Orthorhombic Ta2CoP from first principles

The starting structure is a calculated one from the Alexandria database (agm003177212).

Our DFT code relaxed the cell in PBEsol, with our DFT code's soft PAW datasets, plane waves to 420 eV, Gaussian smearing of 0.1 eV. A copy was also relaxed with the machine-learned potential SevenNet-0.

Computing times, on virtual CPUs of a shared AMD EPYC server
Method | k-points | One run
PBEsol (our DFT code) | 12×13×13 | 67 s on 1 CPU
r2SCAN (our DFT code) | 12×13×13 | 1.8 min on 1 CPU
SCAN+rVV10 (VASP) | 12×13×13 | not given
HSE06 (our DFT code) | 10×11×11 | 56 s on 6 CPUs
HISS (our DFT code) | 10×11×11 | 74 s on 6 CPUs
SevenNet-0 | n/a | under 1 s on 1 CPU
PBEsol+DMFT (w2dynamics) | 12×12×12 | not given
One run is the wall time to compute the 4-atom cell from scratch, at fixed geometry with those k-points, plus any analysis of its bands, orbitals and charges, which differs between methods. DMFT's k-points and times are for primitive cells, which can have fewer atoms, and one run covers its bands and all the iterations of its loop.

The properties listed below are for a state with no moment on Co. The formation energy's elemental references include orthorhombic P. The plasma energy is the unscreened one, from the bands' slopes on the Fermi surface, which was sampled on a fine grid of its own, and not on the k-mesh. It is not the plasmon's energy, which is shifted by transitions between bands. Among metals that have been measured, Drude fits to optical data mostly come within 10% of such values for simple and noble metals. They are up to about 40% lower for transition metals and their compounds, and lower still for strongly correlated ones. The mean over directions is a root mean square. Spin-orbit coupling can matter with Ta: in tests on metals with 5d elements, it lowered the plasma energy by 5% typically and 17% at most. The product ρλ of resistivity and mean free path follows from the Fermi surface alone, which was sampled on a fine grid of its own, and not on the k-mesh. It assumes one mean free path λ for all electrons, and gives neither ρ nor λ by itself. The smaller it is, the less resistivity a thin film's or wire's surfaces add. As a guide to real films it is rough: among metals that have been measured, fits to resistivity against thickness match it for some, and are larger for most, at times tenfold. The mean over directions is a harmonic one. Spin-orbit coupling can matter with Ta: in tests on W and Pt, it raised ρλ by 10 to 25%.

{"space_group": "Amm2 (No. 38)", "abc_angstrom": [3.47, 3.438, 9.394], "angles": [90, 90, 90], "sites": [["P", "2b", 0.5, 0, 0.5859], ["Co", "2a", 0, 0, 0.7262], ["Ta", "2a", 0, 0, 0.001], ["Ta", "2b", 0.5, 0, 0.3087]]}

Property | Method and value
Formation energy (eV/atom) | PBEsol gives −0.686, SevenNet-0 gives −0.654
Volume per atom (Å³) | PBEsol gives 14.01, SevenNet-0 gives 14.37
Drude plasma energy (mean over directions), in eV | PBEsol gives 4.14
Resistivity times mean free path, ρλ (mean over directions), in 10⁻¹⁶ Ω m² | PBEsol gives 9.4

It has no band gap in PBEsol, and the states at the Fermi level are mainly Ta d and Co d. It has none in HSE06 or HISS either. Dynamical mean-field theory (PBEsol+DMFT in w2dynamics; U = 7.3 eV and J = 0.88 eV on Co d; a static U of 2 eV on P p) describes the paramagnet at 600 K. Such results depend on U and J, and some true Mott insulators stay metals. The paramagnet is a Fermi liquid. It has a mass enhancement of 1.2 and no large unscreened d moment.

At 0 K, PBEsol finds an imaginary vibration in a supercell of 256 atoms, which may only come from too few k-points.